Relaxed structures: Zr3Ru3Si2Ge

The Ge and Si atoms of Zr3Ru3Si2Ge were arranged in different patterns on the sites that they share. All patterns used one cell of 18 atoms with 6 of these sites, and the atoms and the lattice relaxed.

Zr3Ru3Si2Ge (P-62m), P-62m order with 50% unlike pairs, relaxed in r2SCAN:
{"group": "P-62m", "cell": {"a": 6.664, "c": 3.781}, "sites": [["Ge", "1a", 0, 0, 0], ["Ru", "3g", 0, 0.2488, 0.5], ["Si", "2d", "1/3", "2/3", 0.5], ["Zr", "3f", 0, 0.579, 0]]}

Zr3Ru3Si2Ge (P-62m), P-62m order with 50% unlike pairs, relaxed in PBEsol:
{"group": "P-62m", "cell": {"a": 6.625, "c": 3.754}, "sites": [["Ge", "1a", 0, 0, 0], ["Ru", "3g", 0, 0.2486, 0.5], ["Si", "2d", "1/3", "2/3", 0.5], ["Zr", "3f", 0, 0.5796, 0]]}

Zr3Ru3Si2Ge (P-62c), unstable to distortion according to a learned potential, relaxed in PBEsol:
{"group": "P-62c", "cell": {"a": 6.691, "c": 7.316}, "sites": [["Ge", "2d", "1/3", "2/3", 0.75], ["Ru", "6h", 0.0066, 0.2457, 0.25], ["Si", "2a", 0, 0, 0], ["Si", "2c", "1/3", "2/3", 0.25], ["Zr", "6g", 0, 0.5879, 0]]}

Zr3Ru3Si2Ge (P-6), relaxed in r2SCAN:
{"group": "P-6", "cell": {"a": 6.732, "c": 3.682}, "sites": [["Ge", "1f", "2/3", "1/3", 0.5], ["Ru", "3k", 0.0064, 0.7611, 0.5], ["Si", "1a", 0, 0, 0], ["Si", "1d", "1/3", "2/3", 0.5], ["Zr", "3j", 0.0047, 0.4145, 0]]}

Zr3Ru3Si2Ge (P-6), relaxed in PBEsol:
{"group": "P-6", "cell": {"a": 6.689, "c": 3.66}, "sites": [["Ge", "1f", "2/3", "1/3", 0.5], ["Ru", "3k", 0.0058, 0.7606, 0.5], ["Si", "1a", 0, 0, 0], ["Si", "1d", "1/3", "2/3", 0.5], ["Zr", "3j", 0.0043, 0.4145, 0]]}

Zr3Ru3Si2Ge (P-62m), P-62m order with 42% unlike pairs, unstable to distortion according to a learned potential, relaxed in r2SCAN:
{"group": "P-62m", "cell": {"a": 6.734, "c": 7.359}, "sites": [["Ge", "2c", "1/3", "2/3", 0], ["Ru", "3f", 0, 0.2399, 0], ["Ru", "3g", 0, 0.244, 0.5], ["Si", "2d", "1/3", "2/3", 0.5], ["Si", "2e", 0, 0, 0.2505], ["Zr", "6i", 0, 0.5881, 0.252]]}

Zr3Ru3Si2Ge (P-62m), P-62m order with 42% unlike pairs, unstable to distortion according to a learned potential, relaxed in PBEsol:
{"group": "P-62m", "cell": {"a": 6.69, "c": 7.317}, "sites": [["Ge", "2c", "1/3", "2/3", 0], ["Ru", "3f", 0, 0.2402, 0], ["Ru", "3g", 0, 0.2443, 0.5], ["Si", "2d", "1/3", "2/3", 0.5], ["Si", "2e", 0, 0, 0.2507], ["Zr", "6i", 0, 0.5878, 0.2518]]}
